Relaxed structures: SnSiO4

In SnSiO4, one O atom in 16 (site 3 of 8) was replaced by N, F or Cl. All runs used one cell of 24 atoms, in which the atoms and the lattice relaxed.

N substituting for O (site 3 of 8) in SnSiO4 (P21), 1 in 16, spin-polarized, relaxed in PBEsol (VASP):
24
Lattice="0.0886 -7.5313 0.0123 -7.4975 0.0874 0.0068 0.0063 0.0122 -7.5312" pbc="T T T"
Sn -1.771 -0.095 -7.372
O -3.845 -4.624 -7.21
O -0.298 -1.295 -6.96
O -6.02 -2.914 -5.986
O -1.978 -6.597 -5.73
Si -7.289 -1.963 -5.592
Sn -3.537 -5.451 -5.462
O -5.29 -6.263 -5.153
N -1.027 -3.091 -5.043
O -6.807 -0.882 -4.477
Si -5.698 -7.27 -3.935
O -3.172 -4.345 -3.9
Si -1.744 -3.595 -3.576
O -4.376 -0.368 -3.408
O -0.681 -4.593 -2.871
O -6.418 -6.465 -2.726
O -2.119 -2.351 -2.587
Sn -3.853 -1.643 -2.04
Si -0.105 -5.787 -1.939
O -5.371 -2.837 -1.754
O -1.319 -6.804 -1.55
O -7.022 -5.129 -0.515
O -3.497 -0.952 -0.244
Sn -5.595 -3.869 -0.113

F substituting for O (site 3 of 8) in SnSiO4 (P21), 1 in 16, spin-polarized, relaxed in PBEsol (VASP):
24
Lattice="0.0678 -7.5615 -0.07 -7.5349 0.0683 0.0167 0.0167 -0.0704 -7.5389" pbc="T T T"
Sn -1.782 -0.127 -7.362
O -3.874 -4.754 -7.345
O -0.381 -1.482 -6.957
O -6.181 -3.197 -5.991
O -1.87 -6.657 -5.759
Si -7.181 -2.001 -5.653
Sn -3.537 -5.616 -5.604
O -5.345 -6.315 -5.229
F -0.971 -2.874 -4.807
O -6.716 -0.988 -4.51
O -3.125 -4.255 -4.211
Si -5.689 -7.341 -4.014
Si -1.834 -3.671 -3.48
O -4.335 -0.364 -3.399
O -0.694 -4.686 -3.012
O -6.486 -6.589 -2.824
O -2.168 -2.47 -2.483
Si -0.136 -5.893 -2.046
Sn -3.917 -1.645 -1.958
O -5.5 -2.806 -1.787
O -1.357 -6.91 -1.698
O -7.12 -5.236 -0.612
Sn -5.675 -3.958 -0.198
O -3.532 -0.929 -0.168

Cl substituting for O (site 3 of 8) in SnSiO4 (P21), 1 in 16, spin-polarized, relaxed in PBEsol (VASP):
24
Lattice="-0.0407 -7.6791 0.0398 -7.5925 -0.0401 0.1664 0.1659 0.0398 -7.5948" pbc="T T T"
Sn -1.554 -7.51 -7.401
O -3.839 -4.924 -7.066
O 0.001 -1.11 -7.137
O -6.097 -3.134 -5.928
Si -7.109 -1.927 -5.655
O -1.813 -6.705 -5.612
Sn -3.598 -5.89 -5.356
Cl -1.456 -2.869 -5.32
O -5.422 -6.591 -5.038
O -6.767 -1.069 -4.344
O -3.287 -4.603 -3.851
Si -5.801 -7.554 -3.779
Si -1.967 -3.83 -3.374
O -4.354 -0.489 -3.267
O -0.662 -4.694 -3.024
O -6.563 -6.744 -2.603
O -2.235 -2.615 -2.371
Si -0.141 -5.883 -2.01
Sn -3.907 -1.699 -1.779
O -1.404 -6.838 -1.624
O -5.438 -2.903 -1.541
O -7.175 -5.301 -0.444
O -3.381 -0.848 -0.096
Sn -5.679 -4.099 -0.003
